Relaxed structures: CaZn2P2

In CaZn2P2, every Zn atom was replaced by Be or Cd. Each began in the structure of CaZn2P2, and the atoms and the lattice relaxed within its symmetry.

CaZn2P2 (P-3m1), relaxed in LDA (Quantum ESPRESSO):
{"group": "P-3m1", "cell": {"a": 3.938, "c": 6.63}, "sites": [["Ca", "1a", 0, 0, 0], ["P", "2d", "1/3", "2/3", 0.2605], ["Zn", "2d", "1/3", "2/3", 0.6342]]}

CaZn2P2 (P-3m1), relaxed in r2SCAN+D3(BJ) (GPAW):
{"group": "P-3m1", "cell": {"a": 3.985, "c": 6.769}, "sites": [["Ca", "1a", 0, 0, 0], ["P", "2d", "1/3", "2/3", 0.2634], ["Zn", "2d", "1/3", "2/3", 0.6337]]}

CaBe2P2 (P-3m1), relaxed in LDA (Quantum ESPRESSO):
{"group": "P-3m1", "cell": {"a": 3.678, "c": 6.467}, "sites": [["Be", "2d", "1/3", "2/3", 0.6242], ["Ca", "1a", 0, 0, 0], ["P", "2d", "1/3", "2/3", 0.2824]]}

CaBe2P2 (P-3m1), relaxed in r2SCAN+D3(BJ) (GPAW):
{"group": "P-3m1", "cell": {"a": 3.725, "c": 6.575}, "sites": [["Be", "2d", "1/3", "2/3", 0.6225], ["Ca", "1a", 0, 0, 0], ["P", "2d", "1/3", "2/3", 0.2837]]}

CaCd2P2 (P-3m1), relaxed in r2SCAN+D3(BJ) (GPAW):
{"group": "P-3m1", "cell": {"a": 4.263, "c": 6.984}, "sites": [["Ca", "1a", 0, 0, 0], ["Cd", "2d", "1/3", "2/3", 0.6381], ["P", "2d", "1/3", "2/3", 0.24]]}

CaCd2P2 (P-3m1), held on the lattice of CaZn2P2, relaxed in PBEsol (VASP):
{"group": "P-3m1", "cell": {"a": 3.986, "c": 6.733}, "sites": [["Ca", "1a", 0, 0, 0], ["Cd", "2d", "1/3", "2/3", 0.6332], ["P", "2d", "1/3", "2/3", 0.2289]]}

CaCd2P2 (P-3m1), held on the lattice of CaZn2P2, relaxed in LDA (Quantum ESPRESSO):
{"group": "P-3m1", "cell": {"a": 3.938, "c": 6.631}, "sites": [["Ca", "1a", 0, 0, 0], ["Cd", "2d", "1/3", "2/3", 0.6333], ["P", "2d", "1/3", "2/3", 0.2268]]}

CaCd2P2 (P-3m1), held on the lattice of CaZn2P2, relaxed in r2SCAN+D3(BJ) (GPAW):
{"group": "P-3m1", "cell": {"a": 3.985, "c": 6.768}, "sites": [["Ca", "1a", 0, 0, 0], ["Cd", "2d", "1/3", "2/3", 0.6325], ["P", "2d", "1/3", "2/3", 0.231]]}
